AgGaSO (P1)

AgGaSO was modelled from AgGaS2 (I-42d) by replacing 50% of the S by O in an ordered pattern, then rearranging the O and S atoms into a pattern of space group P1.

The geometry is from r2SCAN (VASP, 520 eV cutoff). Single-point runs followed with G0W0@r2SCAN (VASP).

Computing times, on virtual CPUs of a shared Intel Xeon server
Method | k-points | One run
r2SCAN (VASP) | 4×4×3 | 4.3 min on 4 CPUs
TASK (VASP) | 4×4×3 | 29 min on 2 CPUs
B1WC (VASP) | 3×3×2 | 7.9 min on 16 CPUs
HSE06 (VASP) | 3×3×2 | 7.5 min on 16 CPUs
G0W0@r2SCAN (VASP) | 3×3×2 | 59 min on 16 CPUs
evGW@r2SCAN (VASP) | 2×2×2 | 42 min on 16 CPUs
One run is the wall time to compute the 16-atom cell from scratch, at fixed geometry with those k-points, plus any analysis of its bands, orbitals and charges, which differs between methods.

An atom moved by 0.9 Å as the cell relaxed, so its bonds may not be those that it was built with. The G0W0@r2SCAN k-mesh misses a band edge, which was reached by a step of 0.12 eV along the r2SCAN bands. The formation energy's elemental references include the S8 molecule. Optical values are for the mean permittivity over polarisations, from direct transitions, broadened by 0.1 eV or more, and lack excitons, local fields and phonons. They have a k-mesh of their own (6×6×4), which can leave them a few per cent off. For G0W0@r2SCAN they come from the transitions of r2SCAN, all moved by the difference between the direct gaps, which can jump by a few tenths of an eV where that gap changes its k-point or its bands. The onset of absorption is not the band gap. In tests on known crystals, it was typically 23% too low in PBEsol and 8% too low in r2SCAN.

The crystal is triclinic (P1). Its primitive cell in extended XYZ format, in Å:
16
Lattice="-2.8002 3.051 4.635 2.7776 -2.6316 4.3498 5.3465 5.4899 0.2534" pbc="T T T"
O 1.56 0.834 3.309
O 0.811 4.548 5.834
O 6.453 4.303 5.868
O 1.309 2.281 8.057
S 3.951 4.382 7.989
S 4.059 4.373 3.568
S -0.714 1.804 5.346
S 4.056 1.497 5.81
Ga 0.161 3.226 6.966
Ga 5.402 3.089 6.808
Ga 0.367 0.002 4.41
Ga 2.542 2.654 0.222
Ag -0.258 2.788 2.933
Ag 2.586 6.035 6.533
Ag 2.735 -2.496 4.452
Ag 2.204 2.883 4.533

Method | Band gap (eV) | Formation energy (eV/atom) | Volume per atom (Å³) | Onset of strong absorption (10 per μm), in eV
r2SCAN | 1.01 | −0.972 | 17.09 | 2.98
G0W0@r2SCAN | 1.84 | n/a | n/a | 3.67

In r2SCAN the gap is indirect; the valence edge is mainly Ag d and S p; the conduction edge is mainly Ag s, S s and Ga s. evGW@r2SCAN tends to overestimate gaps. The self-consistent evGW@r2SCAN in the program VASP gives a band gap of 2.11 eV. PBEsol in the program VASP disagrees on the band gap, giving 0.53 eV.

At 0 K, the machine-learned potential SevenNet-0 finds no imaginary vibration in a supercell of 64 atoms. In r2SCAN another ordering, of space group C2, lies 6 meV/atom lower.